Cubic La6AlCrO2 from first principles

La6AlCrO2 was built from La3AlO (Pm-3m) by replacing 50% of the Al by Cr in an ordered pattern.

How was it computed?
The geometry is from r2SCAN (VASP, 520 eV cutoff) under symmetry constraints. Single-point runs followed with the hybrid HSE06 (VASP). Values from PBEsol (VASP) follow a separate relaxation.

Computing times, on virtual CPUs of a shared AMD EPYC server
Method | k-points | One run
r2SCAN (VASP) | 6×6×6 | not given
PBEsol (VASP) | 6×6×6 | not given
LAK (VASP) | 6×6×6 | not given
MS0 (VASP) | 6×6×6 | not given
HSE06 (VASP) | 6×6×6 | not given
PBEsol+DMFT (w2dynamics) | 6×6×6 | 12 min on 8 CPUs
One run is the wall time to compute the 10-atom cell from scratch, at fixed geometry with those k-points, plus any analysis of its bands, orbitals and charges, which differs between methods. HSE06 (VASP) takes its exact exchange from every second k-point along each axis. DMFT's k-points and times are for primitive cells, which can have fewer atoms, and one run covers its bands and all the iterations of its loop.

r2SCAN tends to overstate a metal's moments. HSE06 tends to make a metal's bands too wide and its moments too large, so a GGA is often nearer to measurement. The density of states is a broadened average over interpolated bands, and can be 20% or more from the value at the Fermi level itself. The spins were started parallel, and another order may lie lower.

Where are the atoms?
data_La6AlCrO2
_symmetry_space_group_name_H-M 'Fm-3m'
_symmetry_Int_Tables_number 225
_cell_length_a 10.112
_cell_length_b 10.112
_cell_length_c 10.112
_cell_angle_alpha 90
_cell_angle_beta 90
_cell_angle_gamma 90
loop_
_atom_site_label
_atom_site_fract_x
_atom_site_fract_y
_atom_site_fract_z
O1 0.25 0.25 0.25
Cr1 0 0 0
Al1 0 0 0.5
La1 0 0.25 0.25

What is known of its stability?
At 0 K, the machine-learned potential MACE-MPA-0 finds it unstable, with imaginary vibration at the zone centre (down to 35i cm⁻¹).

What does the calculation predict?
Property | r2SCAN | HSE06 | PBEsol
Formation energy (eV/atom) | −1.297 | n/a | −1.126
Spin moment per atom (μB) | 0.39 | 0.43 | 0.39
Volume per atom (Å³) | 25.85 | n/a | 24.54
Bulk modulus (GPa) | 65 | n/a | 69
Density of states within 0.4 eV of E_F (states/eV per atom) | 0.84 | 0.66 | 0.91
Shear modulus (GPa) | 33 | n/a | 33

It has no band gap in r2SCAN. It has none in HSE06 either. In Quantum ESPRESSO, PBEsol converged to another spin state. Dynamical mean-field theory (PBEsol+DMFT in w2dynamics; U = 5.7 eV and J = 0.7 eV on Cr d; a static U of 8 eV on O p; no 4f states) describes the paramagnet at 600 K. Such results depend on U and J, and some true Mott insulators stay metals. The paramagnet is a metal whose carriers scatter off the localised d electrons of Cr, so no mass enhancement is given. It has unscreened d moments of up to 4.7 μB.